Relaxed structures: AlSb

In AlSb at 2 GPa, every Al atom was replaced by B, Ga or In. Each began in the structure of AlSb, and the atoms and the lattice relaxed at 2 GPa within its symmetry.

AlSb (R-3m), at 2 GPa, relaxed in r2SCAN (our DFT code):
{"group": "R-3m", "cell": {"a": 3.219, "c": 14.618}, "sites": [["Al", "3b", 0, 0, 0.5], ["Sb", "3a", 0, 0, 0]]}

AlSb (R-3m), at 2 GPa, relaxed in PBEsol (our DFT code):
{"group": "R-3m", "cell": {"a": 3.199, "c": 14.603}, "sites": [["Al", "3b", 0, 0, 0.5], ["Sb", "3a", 0, 0, 0]]}

AlSb (R-3m), at 2 GPa, relaxed in PBEsol+D3(BJ) (VASP):
{"group": "R-3m", "cell": {"a": 3.155, "c": 14.408}, "sites": [["Al", "3b", 0, 0, 0.5], ["Sb", "3a", 0, 0, 0]]}

AlSb (R-3m), at 2 GPa, relaxed in revTPSS (VASP):
{"group": "R-3m", "cell": {"a": 3.187, "c": 14.587}, "sites": [["Al", "3b", 0, 0, 0.5], ["Sb", "3a", 0, 0, 0]]}

GaSb (R-3m), at 2 GPa, relaxed in r2SCAN (our DFT code):
{"group": "R-3m", "cell": {"a": 3.295, "c": 14.617}, "sites": [["Ga", "3b", 0, 0, 0.5], ["Sb", "3a", 0, 0, 0]]}

GaSb (R-3m), at 2 GPa, relaxed in PBEsol (our DFT code):
{"group": "R-3m", "cell": {"a": 3.246, "c": 14.606}, "sites": [["Ga", "3b", 0, 0, 0.5], ["Sb", "3a", 0, 0, 0]]}

GaSb (R-3m), at 2 GPa, relaxed in PBEsol+D3(BJ) (VASP):
{"group": "R-3m", "cell": {"a": 3.202, "c": 14.358}, "sites": [["Ga", "3b", 0, 0, 0.5], ["Sb", "3a", 0, 0, 0]]}

GaSb (R-3m), at 2 GPa, relaxed in revTPSS (VASP):
{"group": "R-3m", "cell": {"a": 3.233, "c": 14.601}, "sites": [["Ga", "3b", 0, 0, 0.5], ["Sb", "3a", 0, 0, 0]]}

GaSb (R-3m), at 2 GPa, relaxed in BLYP (SIESTA) (doubtful: it relaxed to a cell whose proportions differ from the given one's by over 8%):
{"group": "R-3m", "cell": {"a": 3.581, "c": 14.636}, "sites": [["Ga", "3b", 0, 0, 0.5], ["Sb", "3a", 0, 0, 0]]}

InSb (R-3m), at 2 GPa, relaxed in r2SCAN (our DFT code):
{"group": "R-3m", "cell": {"a": 3.341, "c": 16.256}, "sites": [["In", "3b", 0, 0, 0.5], ["Sb", "3a", 0, 0, 0]]}

InSb (R-3m), at 2 GPa, relaxed in PBEsol (our DFT code):
{"group": "R-3m", "cell": {"a": 3.303, "c": 16.083}, "sites": [["In", "3b", 0, 0, 0.5], ["Sb", "3a", 0, 0, 0]]}

InSb (R-3m), at 2 GPa, relaxed in PBEsol+D3(BJ) (VASP):
{"group": "R-3m", "cell": {"a": 3.254, "c": 15.841}, "sites": [["In", "3b", 0, 0, 0.5], ["Sb", "3a", 0, 0, 0]]}

InSb (R-3m), at 2 GPa, relaxed in revTPSS (VASP):
{"group": "R-3m", "cell": {"a": 3.297, "c": 16.06}, "sites": [["In", "3b", 0, 0, 0.5], ["Sb", "3a", 0, 0, 0]]}

InSb (R-3m), at 2 GPa, relaxed in BLYP (SIESTA):
{"group": "R-3m", "cell": {"a": 3.512, "c": 17.096}, "sites": [["In", "3b", 0, 0, 0.5], ["Sb", "3a", 0, 0, 0]]}
